MgScHf2N (P4/mmm)

This crystal was built from MgScTi2N (P4/mmm) by replacing Ti by Hf.

How was it computed?
r2SCAN: meta-GGA DFT (our DFT code), gave the structure
HSE06: hybrid DFT (our DFT code), relaxed for itself

Computing times, on virtual CPUs of a shared AMD EPYC server
Method | k-points | One run
r2SCAN (our DFT code) | 8×8×8 | 46 s on 1 CPU
r2SCAN+SOC (our DFT code) | 8×8×8 | 74 s on 1 CPU
MS-PBEl (VASP) | 8×8×8 | not given
HSE06 (our DFT code) | 7×7×7 | 29 s on 4 CPUs
One run is the wall time to compute the 5-atom cell from scratch, at fixed geometry with those k-points, plus any analysis of its bands, orbitals and charges, which differs between methods.

The plasma energy is the unscreened one, from the bands' slopes on the Fermi surface, which was sampled on a fine grid of its own, and not on the k-mesh. It is not the plasmon's energy, which is shifted by transitions between bands. Among metals that have been measured, Drude fits to optical data mostly come within 10% of such values for simple and noble metals. They are up to about 40% lower for transition metals and their compounds, and lower still for strongly correlated ones. The mean over directions is a root mean square. Spin-orbit coupling can matter with Hf: in tests on metals with 5d elements, it lowered the plasma energy by 5% typically and 17% at most. The resistivity is only the part that phonons cause in a perfect, ordered crystal, by the Boltzmann equation with harmonic phonons and no thermal expansion. In tests, half of 74 compounds measured 1.1 to 2 times r2SCAN's value, or 1.2 to 2.1 times PBEsol's, in part from their defects. A quarter measured more, carbides often several times as much, and a few about a third less than was computed. Spin-orbit coupling is left out, and can matter with Hf: in tests with Ta, W, Re, Ir and Pt, leaving it out put the resistivity 4 to 36% low. The mean over directions is the inverse of the mean conductivity, and is near a polycrystal's value. HSE06 tends to make a metal's bands too wide and its moments too large, so a GGA is often nearer to measurement.

What does the calculation predict?
Formation energy (eV/atom): r2SCAN gives −0.782, HSE06 gives −0.728
Volume per atom (Å³): r2SCAN gives 17.77, HSE06 gives 17.75
Resistivity from phonons at 300 K (mean over directions), in μΩ cm: r2SCAN gives 24.9
Drude plasma energy (mean over directions), in eV: r2SCAN gives 4.05

It has no band gap in r2SCAN, and the states at the Fermi level are mainly Hf d and Sc d. It has none in HSE06 either.

What is known of its stability?
At 0 K, r2SCAN finds no imaginary vibration in a supercell of 135 atoms.

Where are the atoms?
{"space_group": "P4/mmm (No. 123)", "abc_angstrom": [4.446, 4.446, 4.494], "angles": [90, 90, 90], "sites": [["N", "1b", 0, 0, 0.5], ["Mg", "1c", 0.5, 0.5, 0], ["Sc", "1a", 0, 0, 0], ["Hf", "2e", 0, 0.5, 0.5]]}